In2Al6N5As3 (P3m1)

In2Al6N5As3 was built from In2Al6P5As3 (P3m1; itself made from AlP by substitution) by replacing P by N.

We optimised the atoms and lattice with plane-wave r2SCAN in VASP, keeping the symmetry. For comparison we relaxed it with PBEsol (VASP).

Computing times, on virtual CPUs of a shared Intel Xeon server
Method | k-points | One run
r2SCAN (VASP) | 9×9×1 | not given
r2SCAN (GPAW) | 9×9×1 | 12 min on 8 CPUs
PBEsol (VASP) | 9×9×1 | not given
rSCAN (VASP) | 9×9×1 | not given
HLE17 (VASP) | 9×9×1 | not given
One run is the wall time to compute the 16-atom cell from scratch, at fixed geometry with those k-points, plus any analysis of its bands, orbitals and charges, which differs between methods.

An atom moved by 1.7 Å as the cell relaxed, so its bonds may not be those that it was built with. A machine-learned potential finds that this structure, once disturbed, distorts and gains at least 16 meV per atom. The density of states is a broadened average over interpolated bands, and can be 20% or more from the value at the Fermi level itself.

data_In2Al6N5As3
_symmetry_space_group_name_H-M 'P3m1'
_symmetry_Int_Tables_number 156
_cell_length_a 3.31
_cell_length_b 3.31
_cell_length_c 26.376
_cell_angle_alpha 90
_cell_angle_beta 90
_cell_angle_gamma 120
loop_
_atom_site_label
_atom_site_fract_x
_atom_site_fract_y
_atom_site_fract_z
Al1 0 0 0.9624
Al2 0.3333 0.6667 0.1046
Al3 0 0 0.1983
Al4 0 0 0.5734
Al5 0.3333 0.6667 0.6653
Al6 0.3333 0.6667 0.872
N1 0.3333 0.6667 0.1752
N2 0 0 0.645
N3 0.3333 0.6667 0.7362
N4 0 0 0.8532
N5 0.3333 0.6667 0.944
As1 0 0 0.0554
As2 0 0 0.2912
As3 0.3333 0.6667 0.519
In1 0.3333 0.6667 0.3862
In2 0 0 0.7686

Formation energy (eV/atom): r2SCAN gives −0.676, PBEsol gives −0.578
Volume per atom (Å³): r2SCAN gives 15.64, PBEsol gives 15.46
Density of states within 0.4 eV of E_F (states/eV per atom): r2SCAN gives 0.14, PBEsol gives 0.17

It has no band gap in r2SCAN. The hybrid HSE06 in the program VASP has no result, as it failed a test of convergence. The hybrid M06-SX in the program VASP has no result, as it failed a test of convergence.

At 0 K, the machine-learned potential PET-OMAD-S finds it unstable, with imaginary vibration in a supercell of 64 atoms (down to 118i cm⁻¹).